Relaxed structures: In3BAs2Sb2

Films of In3BAs2Sb2 with (010) faces were cut to different thicknesses. Each has the bulk's composition, and bare surfaces. Indices refer to the conventional cell of the ordered crystal (Cm). The in-plane lattice was held at the bulk's, and all atoms relaxed.

In3BAs2Sb2 (Cm), relaxed in PBEsol:
{"group": "Cm", "cell": {"a": 13.944, "b": 4.185, "c": 7.409, "beta": 99.16}, "sites": [["As", "2a", 0.0096, 0.5, 0.5017], ["As", "2a", 0.4703, 0.5, 0.9907], ["B", "2a", 0.3197, 0.5, 0.9426], ["In", "2a", 0.0501, 0.5, 0.1693], ["In", "2a", 0.0611, 0, 0.7033], ["In", "2a", 0.3196, 0, 0.442], ["Sb", "2a", 0.254, 0.5, 0.2063], ["Sb", "2a", 0.2656, 0, 0.7943]]}

The (010) surface of In3BAs2Sb2 (Cm), 4.2 Å film, relaxed in r2SCAN:
16
Lattice="7.4519 0.0009 0 -2.2295 13.8371 0 0 0 15.0921" pbc="T T F"
As 3.949 0.047 5.907
Sb 1.151 3.493 6.343
Sb 4.441 10.254 6.268
As -0.952 7.474 6.551
In 3.623 2.355 7.069
In 3.813 12.894 7.098
B -1.225 9.323 7.296
In 1.058 6.051 7.525
In -0.057 12.97 7.567
B -0.11 2.405 7.796
In 4.928 5.976 7.994
In 2.508 9.274 8.023
As 0.163 0.555 8.541
Sb 0.036 10.412 8.749
Sb 5.556 3.335 8.824
As 2.835 6.966 9.185

The (010) surface of In3BAs2Sb2 (Cm), 4.2 Å film, relaxed in PBEsol:
16
Lattice="7.4091 -0.0004 0 -2.219 13.7658 0 0 0 15.0921" pbc="T T F"
As 3.925 0.041 5.895
Sb 1.147 3.478 6.334
Sb 4.425 10.196 6.271
As -0.954 7.445 6.534
In 3.602 2.336 7.076
In 3.788 12.825 7.106
B -1.216 9.279 7.309
In 1.042 6.021 7.527
In -0.068 12.904 7.565
B -0.106 2.397 7.783
In 4.897 5.942 7.986
In 2.492 9.219 8.016
As 0.155 0.562 8.558
Sb 5.535 3.313 8.821
Sb 0.037 10.361 8.758
As 2.815 6.924 9.198

The (010) surface of In3BAs2Sb2 (Cm), 6.3 Å film, relaxed in r2SCAN:
24
Lattice="7.4519 0.0009 0 -2.2295 13.8371 0 0 0 17.1842" pbc="T T F"
Sb 4.36 10.241 6.146
As 1.503 13.636 6.175
As -1.151 7.434 6.289
Sb 0.891 3.229 6.447
In 3.556 2.322 6.776
In 3.942 12.953 6.841
In 1.027 6.035 6.854
B -1.225 9.308 7.003
As 0.188 0.508 8.592
B 0.157 2.62 8.592
Sb 5.45 3.48 8.592
In 5.356 6.37 8.592
As 2.79 6.981 8.592
In 2.912 9.62 8.592
Sb 0.062 10.292 8.592
In 0.394 13.162 8.592
B -1.225 9.308 10.181
In 1.027 6.035 10.33
In 3.942 12.953 10.343
In 3.556 2.322 10.409
Sb 0.891 3.229 10.737
As -1.151 7.434 10.895
Sb 4.36 10.241 11.038
As 1.503 13.636 11.009

The (010) surface of In3BAs2Sb2 (Cm), 6.3 Å film, relaxed in PBEsol:
24
Lattice="7.4091 -0.0004 0 -2.219 13.7658 0 0 0 17.1842" pbc="T T F"
Sb 4.347 10.183 6.151
As 1.48 13.55 6.169
As -1.157 7.409 6.284
Sb 0.864 3.196 6.46
In 3.525 2.3 6.804
In 1.002 5.993 6.874
In 3.912 12.88 6.86
B -1.208 9.27 7.022
As 0.196 0.51 8.592
B 0.161 2.607 8.592
Sb 5.43 3.464 8.592
In 5.344 6.353 8.592
As 2.776 6.953 8.592
In 2.92 9.587 8.592
Sb 0.073 10.25 8.592
In 0.408 13.107 8.592
B -1.208 9.27 10.162
In 1.002 5.993 10.31
In 3.912 12.88 10.325
In 3.525 2.3 10.38
Sb 0.864 3.196 10.724
As -1.157 7.409 10.9
Sb 4.347 10.183 11.033
As 1.48 13.55 11.015

The (010) surface of In3BAs2Sb2 (Cm), 8.4 Å film, relaxed in r2SCAN:
32
Lattice="7.4519 0.0009 0 -2.2295 13.8371 0 0 0 19.2763" pbc="T T F"
As 1.489 13.64 6.084
Sb 4.357 10.217 6.162
As -1.128 7.464 6.281
Sb 0.918 3.218 6.48
In 3.559 2.29 6.834
In 3.843 12.892 6.946
In 0.968 5.999 7.022
B -1.269 9.288 7.11
In 0.266 13.093 8.379
Sb 5.444 3.465 8.548
In 5.301 6.325 8.479
In 2.768 9.535 8.462
As 0.115 0.468 8.612
B 0.121 2.562 8.565
As 2.746 6.914 8.694
Sb -0.013 10.252 8.717
Sb 1.102 3.333 10.56
As 1.632 13.833 10.582
As -1 7.386 10.665
B -0.993 9.481 10.712
Sb 4.329 10.384 10.728
In 3.883 2.616 10.814
In 4.186 13.243 10.797
In 1.381 6.174 10.898
B -0.154 2.37 12.166
In 4.957 5.973 12.33
In -0.147 12.917 12.255
In 2.445 9.209 12.443
Sb -0.197 10.136 12.796
As -0.013 0.546 12.995
Sb 5.472 3.298 13.114
As 2.604 6.721 13.192

The (010) surface of In3BAs2Sb2 (Cm), 8.4 Å film, relaxed in PBEsol:
32
Lattice="7.4091 -0.0004 0 -2.219 13.7658 0 0 0 19.2763" pbc="T T F"
As 1.47 13.552 6.092
Sb 4.335 10.156 6.183
As -1.138 7.444 6.266
Sb 0.904 3.186 6.503
In 3.538 2.263 6.871
In 0.932 5.961 7.044
In 3.811 12.815 6.985
B -1.26 9.246 7.132
In 0.269 13.027 8.394
Sb 5.431 3.452 8.548
In 5.28 6.301 8.472
In 2.757 9.498 8.483
As 0.119 0.472 8.628
B 0.132 2.552 8.578
As 2.73 6.881 8.689
Sb -0.014 10.201 8.729
Sb 1.096 3.318 10.547
As 3.84 -0.002 10.587
As -0.99 7.355 10.648
B -0.977 9.435 10.699
Sb 4.322 10.335 10.728
In 3.866 2.615 10.793
In 4.17 13.184 10.804
In 1.378 6.144 10.883
B -0.15 2.363 12.145
In -0.177 12.843 12.232
In 4.92 5.932 12.291
In 2.428 9.146 12.405
Sb -0.205 10.069 12.773
As -0.028 0.561 13.011
Sb 5.445 3.273 13.093
As 2.58 6.669 13.185

The (010) surface of In3BAs2Sb2 (Cm), 10.5 Å film, relaxed in r2SCAN:
40
Lattice="7.4519 0.0009 0 -2.2295 13.8371 0 0 0 21.3684" pbc="T T F"
Sb 4.376 10.24 6.12
As 1.451 13.589 6.142
As -1.187 7.444 6.289
Sb 0.892 3.176 6.568
In 3.54 2.245 6.837
In 3.844 12.901 6.929
In 0.909 5.968 6.953
B -1.288 9.276 7.107
In 2.776 9.543 8.413
Sb 5.419 3.451 8.521
In 5.276 6.307 8.517
As 2.733 6.923 8.54
In 0.254 13.079 8.475
As 0.107 0.471 8.594
B 0.091 2.567 8.674
Sb -0.014 10.239 8.709
In 3.791 2.55 10.684
Sb 1.05 3.322 10.684
In 1.375 6.185 10.684
As -1.028 7.364 10.684
B -1.007 9.454 10.684
Sb 4.297 10.341 10.684
In 4.176 13.17 10.684
As 1.585 13.747 10.684
B 0.091 2.567 12.695
Sb -0.014 10.239 12.66
As 0.107 0.471 12.774
Sb 5.419 3.451 12.847
As 2.733 6.923 12.829
In 5.276 6.307 12.851
In 0.254 13.079 12.894
In 2.776 9.543 12.955
B -1.288 9.276 14.261
In 0.909 5.968 14.415
In 3.844 12.901 14.439
In 3.54 2.245 14.532
Sb 0.892 3.176 14.801
As -1.187 7.444 15.08
Sb 4.376 10.24 15.248
As 1.451 13.589 15.227

The (010) surface of In3BAs2Sb2 (Cm), 10.5 Å film, relaxed in PBEsol:
40
Lattice="7.4091 -0.0004 0 -2.219 13.7658 0 0 0 21.3684" pbc="T T F"
Sb 4.359 10.186 6.141
As 1.431 13.505 6.149
As 6.206 7.421 6.289
Sb 0.873 3.136 6.608
In 3.518 2.219 6.888
In 0.865 5.922 6.987
In 3.81 12.829 6.967
B -1.282 9.234 7.138
In 2.766 9.502 8.425
Sb 5.404 3.439 8.535
In 5.253 6.285 8.528
As 2.714 6.888 8.534
In 0.255 13.015 8.485
As 0.111 0.476 8.608
B 0.096 2.557 8.704
Sb -0.013 10.19 8.725
In 3.772 2.538 10.684
Sb 1.046 3.307 10.684
In 1.377 6.156 10.684
As -1.012 7.338 10.684
B -0.987 9.413 10.684
Sb 4.284 10.278 10.684
In 4.161 13.087 10.684
As 1.581 13.67 10.684
Sb -0.013 10.19 12.643
B 0.096 2.557 12.664
As 0.111 0.476 12.761
Sb 5.404 3.439 12.833
In 5.253 6.285 12.84
As 2.714 6.888 12.834
In 2.766 9.502 12.943
In 0.255 13.015 12.884
B -1.282 9.234 14.23
In 0.865 5.922 14.381
In 3.81 12.829 14.402
In 3.518 2.219 14.48
Sb 0.873 3.136 14.76
As 6.206 7.421 15.08
Sb 4.359 10.186 15.227
As 1.431 13.505 15.219
